Crystal record: VAu (Cmmm)

VAu was modelled from VIr (Cmmm) by replacing Ir by Au.

Method
Structure relaxed by r2SCAN in our DFT code. Relaxed separately: PBEsol (our DFT code).

Computing times, on virtual CPUs of a shared AMD EPYC server
Method | k-points | One run
r2SCAN (our DFT code) | 9×9×14 | 66 s on 1 CPU
PBEsol (our DFT code) | 9×9×14 | 48 s on 1 CPU
r2SCAN+SOC (our DFT code) | 9×9×14 | 2 min on 2 CPUs
HSE06 (our DFT code) | 7×7×11 | 49 s on 4 CPUs
RPA@r2SCAN (VASP) | n/a | not given
PBEsol+DMFT (w2dynamics) | 18×10×10 | not given
One run is the wall time to compute the 4-atom cell from scratch, at fixed geometry with those k-points, plus any analysis of its bands, orbitals and charges, which differs between methods. The RPA's time for a cell covers about twenty starts of its program, on the primitive cell and several k-meshes, which count as one run. DMFT's k-points and times are for primitive cells, which can have fewer atoms, and one run covers its bands and all the iterations of its loop.

A machine-learned potential finds that this structure, once disturbed, distorts and gains at least 40 meV per atom. The plasma energy is the unscreened one, from the bands' slopes on the Fermi surface, which was sampled on a fine grid of its own, and not on the k-mesh. It is not the plasmon's energy, which is shifted by transitions between bands. Among metals that have been measured, Drude fits to optical data mostly come within 10% of such values for simple and noble metals. They are up to about 40% lower for transition metals and their compounds, and lower still for strongly correlated ones. The mean over directions is a root mean square. Spin-orbit coupling can matter with Au: in tests on metals with 5d elements, it lowered the plasma energy by 5% typically and 17% at most. The product ρλ of resistivity and mean free path follows from the Fermi surface alone, which was sampled on a fine grid of its own, and not on the k-mesh. It assumes one mean free path λ for all electrons, and gives neither ρ nor λ by itself. The smaller it is, the less resistivity a thin film's or wire's surfaces add. As a guide to real films it is rough: among metals that have been measured, fits to resistivity against thickness match it for some, and are larger for most, at times tenfold. The mean over directions is a harmonic one. Spin-orbit coupling can matter with Au: in tests on W and Pt, it raised ρλ by 10 to 25%.

Structure
The crystal is orthorhombic (Cmmm). Its primitive cell in POSCAR format:
VAu
1.0
3.1368 -3.5796 0
3.1368 3.5796 0
0 0 2.729
V Au
2 2
Direct
0.1852 0.1852 0
0.8148 0.8148 0
0.7005 0.2995 0.5
0.2995 0.7005 0.5

Stability
At 0 K, PBEsol finds a vibration that is very soft or unstable. In r2SCAN it is unstable against its elements. The RPA's numerical error is about 5 meV per atom in a crystal with a clear gap and 15 in one without, or at times three times that, so it doesn't resolve smaller differences. In RPA@r2SCAN (VASP), at the r2SCAN geometry, this crystal's formation energy from the elements is 0.034 eV/atom.

Properties
Property | r2SCAN | PBEsol
Formation energy (eV/atom) | 0.046 | 0.029
Volume per atom (Å³) | 15.32 | 14.99
Drude plasma energy (mean over directions), in eV | 4.39 | 4.33
Resistivity times mean free path, ρλ (mean over directions), in 10⁻¹⁶ Ω m² | 9.1 | 8.4

It has no band gap in r2SCAN, and the states at the Fermi level are mainly V d. It has none in HSE06 either. Dynamical mean-field theory (PBEsol+DMFT in w2dynamics; U = 4.9 eV and J = 0.64 eV on V d) describes the paramagnet at 600 K. Such results depend on U and J. The paramagnet is a Fermi liquid. It has a mass enhancement of 1.7 and unscreened d moments of up to 0.8 μB.